Relaxed structures: CdZnSe2

In CdZnSe2, every Cd atom was replaced by Sn or Pb. Each began in the structure of CdZnSe2, and the atoms and the lattice relaxed within its symmetry.

CdZnSe2 (P-4m2), relaxed in PBEsol (VASP):
{"group": "P-4m2", "cell": {"a": 4.125, "c": 5.919}, "sites": [["Cd", "1a", 0, 0, 0], ["Se", "2g", 0, 0.5, 0.2736], ["Zn", "1c", 0.5, 0.5, 0.5]]}

SnZnSe2 (P-4m2), unstable to distortion according to a learned potential, relaxed in LDA (Quantum ESPRESSO):
{"group": "P-4m2", "cell": {"a": 4.096, "c": 6.612}, "sites": [["Se", "2g", 0, 0.5, 0.3005], ["Sn", "1a", 0, 0, 0], ["Zn", "1c", 0.5, 0.5, 0.5]]}

SnZnSe2 (P-4m2), unstable to distortion according to a learned potential, relaxed in r2SCAN (GPAW):
{"group": "P-4m2", "cell": {"a": 4.181, "c": 6.701}, "sites": [["Se", "2g", 0, 0.5, 0.3006], ["Sn", "1a", 0, 0, 0], ["Zn", "1c", 0.5, 0.5, 0.5]]}

PbZnSe2 (P-4m2), unstable to distortion according to a learned potential, relaxed in LDA (Quantum ESPRESSO):
{"group": "P-4m2", "cell": {"a": 4.156, "c": 6.592}, "sites": [["Pb", "1a", 0, 0, 0], ["Se", "2g", 0, 0.5, 0.3052], ["Zn", "1c", 0.5, 0.5, 0.5]]}

PbZnSe2 (P-4m2), unstable to distortion according to a learned potential, relaxed in r2SCAN (GPAW):
{"group": "P-4m2", "cell": {"a": 4.239, "c": 6.69}, "sites": [["Pb", "1a", 0, 0, 0], ["Se", "2g", 0, 0.5, 0.3049], ["Zn", "1c", 0.5, 0.5, 0.5]]}

PbZnSe2 (P-4m2), held on the lattice of CdZnSe2, relaxed in PBEsol (VASP):
{"group": "P-4m2", "cell": {"a": 4.125, "c": 5.919}, "sites": [["Pb", "1a", 0, 0, 0], ["Se", "2g", 0, 0.5, 0.3113], ["Zn", "1c", 0.5, 0.5, 0.5]]}

PbZnSe2 (P-4m2), held on the lattice of CdZnSe2, relaxed in LDA (Quantum ESPRESSO):
{"group": "P-4m2", "cell": {"a": 4.07, "c": 5.841}, "sites": [["Pb", "1a", 0, 0, 0], ["Se", "2g", 0, 0.5, 0.3121], ["Zn", "1c", 0.5, 0.5, 0.5]]}

PbZnSe2 (P-4m2), held on the lattice of CdZnSe2, relaxed in r2SCAN (GPAW):
{"group": "P-4m2", "cell": {"a": 4.142, "c": 5.957}, "sites": [["Pb", "1a", 0, 0, 0], ["Se", "2g", 0, 0.5, 0.3118], ["Zn", "1c", 0.5, 0.5, 0.5]]}
